Computed properties of C8H4I2O2 (C2/c)

C8H4I2O2 was modelled from C8H4Br2O2 (C2/c) by replacing Br by I.

Structure relaxed by r2SCAN+D3(BJ) in our DFT code. Also run on that structure: the hybrid HSE06+D3(BJ) (VASP).

Computing times, on virtual CPUs of a shared AMD EPYC server
Method | k-points | One run
r2SCAN+D3(BJ) (our DFT code) | 6×6×6 | 2.6 min on 2 CPUs
r2SCAN+D3(BJ) (GPAW) | 6×6×6 | not given
OFR2 (VASP) | 6×6×6 | not given
r2SCAN+D3(BJ)-ATM (our DFT code) | 6×6×6 | 1.8 min on 8 CPUs
HSE06+D3(BJ) (VASP) | 3×3×3 | not given
DD-r2SCANH+SOC (our DFT code) | 3×3×3 | 3.4 min on 16 CPUs
One run is the wall time to compute the 32-atom cell from scratch, at fixed geometry with those k-points, plus any analysis of its bands, orbitals and charges, which differs between methods. One run of DD-r2SCANH+SOC (our DFT code) leaves out the run for its permittivity.

Spin-orbit coupling is left out of the properties listed below, though the crystal holds I. The formation energy's elemental references include diamond-cubic C and the I2 molecule.

{"space_group": "C2/c (No. 15)", "abc_angstrom": [17.906, 4.156, 13.885], "angles": [90, 114.63, 90], "sites": [["H", "8f", 0.0497, 0.3962, 0.1145], ["H", "8f", 0.1879, 0.0742, 0.5353], ["C", "8f", 0.005, 0.2893, 0.3854], ["C", "8f", 0.0258, 0.1866, 0.3065], ["C", "8f", 0.1095, 0.078, 0.3606], ["C", "8f", 0.1324, 0.1224, 0.466], ["O", "8f", 0.0688, 0.2519, 0.4819], ["I", "8f", 0.3169, 0.375, 0.2052]]}

Method | Band gap (eV) | Formation energy (eV/atom) | Volume per atom (Å³)
r2SCAN+D3(BJ) | 3.58 | −0.086 | 14.68
HSE06+D3(BJ) | 4.37 | n/a | n/a

In r2SCAN+D3(BJ) the gap is direct; the valence edge is mainly C p; the conduction edge is mainly I p and C p. Local-orbital LDA in the program SIESTA disagrees on the volume per atom, giving 13.18 Å³. The hybrid DD-r2SCANH+SOC in our DFT code disagrees on the band gap, giving 5.74 eV. The machine-learned potential SevenNet-0+D3(BJ) has no result, as it relaxes the crystal to another structure.

At 0 K, rVV10 in our DFT code finds no imaginary vibration at the zone centre.